Relaxed structures: Ti4Zn

In Ti4Zn, a fraction x of the Zn atoms was replaced by Cd. Every composition used one cell of 10 atoms with 2 of these sites, and the atoms and the lattice relaxed.

Ti4Zn (started in I4/mmm), relaxed in optPBE-vdW (VASP):
{"group": "Fmmm", "cell": {"a": 4.065, "b": 4.067, "c": 20.173}, "sites": [["Ti", "8i", 0, 0, 0.1986], ["Ti", "8i", 0, 0, 0.403], ["Zn", "4a", 0, 0, 0]]}

Ti8ZnCd (Cmmm), relaxed in PBEsol (our DFT code) (doubtful: it relaxed to a cell whose proportions differ from the given one's by over 8%):
{"group": "Cmmm", "cell": {"a": 4.0, "b": 20.726, "c": 4.0}, "sites": [["Cd", "2a", 0, 0, 0], ["Ti", "4i", 0, 0.2001, 0], ["Ti", "4i", 0, 0.3974, 0], ["Ti", "4j", 0, 0.1025, 0.5], ["Ti", "4j", 0, 0.2994, 0.5], ["Zn", "2c", 0, 0.5, 0.5]]}

Ti8ZnCd (Cmmm), relaxed in optPBE-vdW (VASP):
{"group": "Cmmm", "cell": {"a": 4.063, "b": 20.986, "c": 4.063}, "sites": [["Cd", "2a", 0, 0, 0], ["Ti", "4i", 0, 0.2004, 0], ["Ti", "4i", 0, 0.3965, 0], ["Ti", "4j", 0, 0.1034, 0.5], ["Ti", "4j", 0, 0.2992, 0.5], ["Zn", "2c", 0, 0.5, 0.5]]}

Ti8ZnCd (Cmmm), relaxed in r2SCAN+SOC (our DFT code):
{"group": "Cmmm", "cell": {"a": 4.066, "b": 20.784, "c": 4.066}, "sites": [["Cd", "2a", 0, 0, 0], ["Ti", "4i", 0, 0.1993, 0], ["Ti", "4i", 0, 0.3987, 0], ["Ti", "4j", 0, 0.1013, 0.5], ["Ti", "4j", 0, 0.3003, 0.5], ["Zn", "2c", 0, 0.5, 0.5]]}

Ti8ZnCd (Cmmm), relaxed in HSE06 (our DFT code):
{"group": "Cmmm", "cell": {"a": 4.067, "b": 20.835, "c": 4.068}, "sites": [["Cd", "2a", 0, 0, 0], ["Ti", "4i", 0, 0.1993, 0], ["Ti", "4i", 0, 0.3974, 0], ["Ti", "4j", 0, 0.1026, 0.5], ["Ti", "4j", 0, 0.3004, 0.5], ["Zn", "2c", 0, 0.5, 0.5]]}

Ti4Cd (Fmmm), relaxed in r2SCAN (our DFT code):
{"group": "Fmmm", "cell": {"a": 4.047, "b": 4.049, "c": 21.76}, "sites": [["Cd", "4a", 0, 0, 0], ["Ti", "8i", 0, 0, 0.2011], ["Ti", "8i", 0, 0, 0.3919]]}

Ti4Cd (Fmmm), relaxed in PBEsol (our DFT code) (doubtful: it relaxed to a cell whose proportions differ from the given one's by over 8%):
{"group": "Fmmm", "cell": {"a": 4.001, "b": 4.002, "c": 21.446}, "sites": [["Cd", "4a", 0, 0, 0], ["Ti", "8i", 0, 0, 0.2019], ["Ti", "8i", 0, 0, 0.3916]]}

Ti4Cd (started in Fmmm), relaxed in optPBE-vdW (VASP):
{"group": "I4/mmm", "cell": {"a": 2.874, "c": 21.738}, "sites": [["Cd", "2a", 0, 0, 0], ["Ti", "4e", 0, 0, 0.2021], ["Ti", "4e", 0, 0, 0.3907]]}

Ti4Cd (started in Fmmm), relaxed in r2SCAN+SOC (our DFT code):
{"group": "I4/mmm", "cell": {"a": 2.862, "c": 21.752}, "sites": [["Cd", "2a", 0, 0, 0], ["Ti", "4e", 0, 0, 0.2011], ["Ti", "4e", 0, 0, 0.3919]]}
